Relaxed structures: IrRh6Zn

In IrRh6Zn, one Rh atom in 24 (next to 4 Ir and 8 Rh) was replaced by Cu, Ru or Ag. All runs used one cell of 32 atoms, in which the atoms and the lattice relaxed.

Cu substituting for Rh (next to 4 Ir and 8 Rh) in IrRh6Zn (P4/mmm), 1 in 24, relaxed in r2SCAN:
{"group": "I4/mmm", "cell": {"a": 7.594, "c": 15.18}, "sites": [["Cu", "2a", 0, 0, 0], ["Ir", "8h", 0.249, 0.249, 0.5], ["Rh", "2b", 0, 0, 0.5], ["Rh", "4c", 0, 0.5, 0], ["Rh", "4d", 0, 0.5, 0.25], ["Rh", "4e", 0, 0, 0.2491], ["Rh", "16n", 0, 0.2482, 0.1224], ["Rh", "16n", 0, 0.2504, 0.3754], ["Zn", "8f", 0.25, 0.25, 0.25]]}

Ru substituting for Rh (next to 4 Ir and 8 Rh) in IrRh6Zn (P4/mmm), 1 in 24, relaxed in r2SCAN:
{"group": "I4/mmm", "cell": {"a": 7.602, "c": 15.226}, "sites": [["Ir", "8h", 0.2485, 0.2485, 0], ["Rh", "2b", 0, 0, 0.5], ["Rh", "4c", 0, 0.5, 0], ["Rh", "4d", 0, 0.5, 0.25], ["Rh", "4e", 0, 0, 0.2501], ["Rh", "16n", 0, 0.2497, 0.123], ["Rh", "16n", 0, 0.2502, 0.3766], ["Ru", "2a", 0, 0, 0], ["Zn", "8f", 0.25, 0.25, 0.25]]}

Ag substituting for Rh (next to 4 Ir and 8 Rh) in IrRh6Zn (P4/mmm), 1 in 24, relaxed in r2SCAN:
{"group": "I4/mmm", "cell": {"a": 7.627, "c": 15.208}, "sites": [["Ag", "2a", 0, 0, 0], ["Ir", "8h", 0.2457, 0.2457, 0.5], ["Rh", "2b", 0, 0, 0.5], ["Rh", "4c", 0, 0.5, 0], ["Rh", "4d", 0, 0.5, 0.25], ["Rh", "4e", 0, 0, 0.2491], ["Rh", "16n", 0, 0.2498, 0.3756], ["Rh", "16n", 0, 0.2521, 0.1248], ["Zn", "8f", 0.25, 0.25, 0.25]]}
